Relaxed structures: Cu2ScGaO4

In Cu2ScGaO4, one Ga atom in 4 was replaced by Ti or Zn. All runs used one cell of 32 atoms, in which the atoms and the lattice relaxed.

Ti substituting for Ga in Cu2ScGaO4 (P-3m1), 1 in 4, spin-polarized, relaxed in PBE (VASP):
{"group": "P-3m1", "cell": {"a": 6.318, "c": 11.499}, "sites": [["Cu", "2d", "1/3", "2/3", 0.7525], ["Cu", "6i", 0.1639, 0.3279, 0.2469], ["Ga", "3e", 0, 0.5, 0], ["O", "2d", "1/3", "2/3", 0.5919], ["O", "2d", "1/3", "2/3", 0.9143], ["O", "6i", 0.1666, 0.3332, 0.4077], ["O", "6i", 0.1677, 0.3355, 0.0849], ["Sc", "1b", 0, 0, 0.5], ["Sc", "3f", 0, 0.5, 0.5], ["Ti", "1a", 0, 0, 0]]}

Zn substituting for Ga in Cu2ScGaO4 (P-3m1), 1 in 4, relaxed in PBE (VASP):
{"group": "P-3m1", "cell": {"a": 6.312, "c": 11.495}, "sites": [["Cu", "2d", "1/3", "2/3", 0.7518], ["Cu", "6i", 0.1769, 0.3537, 0.2461], ["Ga", "3e", 0, 0.5, 0], ["O", "2d", "1/3", "2/3", 0.5915], ["O", "2d", "1/3", "2/3", 0.9109], ["O", "6i", 0.1666, 0.3332, 0.4073], ["O", "6i", 0.1745, 0.349, 0.0862], ["Sc", "1b", 0, 0, 0.5], ["Sc", "3f", 0, 0.5, 0.5], ["Zn", "1a", 0, 0, 0]]}
